Tetragonal MoNi6Sb from first principles

MoNi6Sb was built from VNi6Sb (P4/mmm) by replacing V by Mo.

r2SCAN: meta-GGA DFT (our DFT code), gave the structure
HSE06: hybrid DFT (our DFT code), relaxed for itself
PBEsol: plane-wave DFT (our DFT code), relaxed for itself
MACE-MPA-0: machine-learned potential, relaxed for itself

Computing times, on virtual CPUs of a shared AMD EPYC server
Method | k-points | One run
r2SCAN (our DFT code) | 11×11×5 | 46 s on 1 CPU
r2SCAN (VASP) | 11×11×5 | not given
PBEsol (our DFT code) | 11×11×5 | 36 s on 1 CPU
r2SCAN (our DFT code, second run) | 11×11×5 | 23 s on 1 CPU
HSE06 (our DFT code) | 9×9×4 | 40 s on 6 CPUs
HSE03 (our DFT code) | 9×9×4 | 43 s on 6 CPUs
MACE-MPA-0 | n/a | under 1 s on 1 CPU
One run is the wall time to compute the 8-atom cell from scratch, at fixed geometry with those k-points, plus any analysis of its bands, orbitals and charges, which differs between methods.

The properties listed below are for a state with no moment on Ni. HSE06 tends to make a metal's bands too wide and its moments too large, so a GGA is often nearer to measurement. The density of states is a broadened average over interpolated bands, and can be 20% or more from the value at the Fermi level itself.

The crystal is tetragonal (P4/mmm). Its primitive cell in extended XYZ format, in Å:
8
Lattice="3.6381 0 0 0 3.6381 0 0 0 7.3389" pbc="T T T"
Mo 0 0 0
Ni 1.819 1.819 0
Ni 1.819 1.819 3.669
Ni 0 1.819 1.73
Ni 0 1.819 5.609
Ni 1.819 0 1.73
Ni 1.819 0 5.609
Sb 0 0 3.669

Formation energy (eV/atom): r2SCAN gives −0.018, HSE06 gives 0.017, PBEsol gives −0.094, MACE-MPA-0 gives −0.044
Volume per atom (Å³): r2SCAN gives 12.14, HSE06 gives 12.06, PBEsol gives 12.01, MACE-MPA-0 gives 12.55
Bulk modulus (GPa): MACE-MPA-0 gives 170
Density of states at E_F (states/eV per atom): r2SCAN gives 0.96, HSE06 gives 0.53, PBEsol gives 1.03
Highest phonon at Γ (cm⁻¹): PBEsol gives 270, MACE-MPA-0 gives 208

It has no band gap in r2SCAN, and the states at the Fermi level are mainly Ni d and Mo d. It has none in HSE06 or HSE03 either.

At 0 K, PBEsol finds no imaginary vibration at the zone centre.